Orthorhombic Au4PbSnP4 from first principles

Au4PbSnP4 was modelled from Au4PbGeP4 (Amm2; itself made from Au2PbP2 by substitution) by replacing Ge by Sn.

The geometry is from PBE (420 eV cutoff) under symmetry constraints. Values from the machine-learned potential PET-OMat-S follow a separate relaxation.

Computing times, on virtual CPUs of a shared Intel Xeon (Granite Rapids) server
Method | k-points | One run
PBE | 3×11×11 | 4 min on 1 CPU
r2SCAN+SOC | 3×11×11 | 9 min on 4 CPUs
PET-OMat-S | n/a | under 1 s on 1 CPU
One run is the wall time to compute the 10-atom cell from scratch, at fixed geometry with those k-points, plus any analysis of its bands, orbitals and charges, which differs between methods.

The density of states is a broadened average over interpolated bands, and can be 20% or more from the value at the Fermi level itself. The formation energy's elemental references include orthorhombic P.

{"space_group": "Amm2 (No. 38)", "abc_angstrom": [11.317, 3.283, 11.508], "angles": [90, 90, 90], "sites": [["P", "4c", 0.294, 0, 0.2015], ["P", "4c", 0.2066, 0, 0.7989], ["Sn", "2b", 0.5, 0, 0.4754], ["Au", "4c", 0.2573, 0, 0.9987], ["Au", "2b", 0.5, 0, 0.2263], ["Au", "2a", 0, 0, 0.777], ["Pb", "2a", 0, 0, 0.523]]}

At 0 K, PET-OMat-S finds a vibration that is very soft or unstable.

Method | Formation energy (eV/atom) | Volume per atom (Å³) | Bulk modulus (GPa) | Density of states at E_F (states/eV per atom)
PBE | −0.164 | 21.38 | n/a | 0.34
PET-OMat-S | −0.161 | 21.38 | 79 | n/a

It has no band gap in PBE.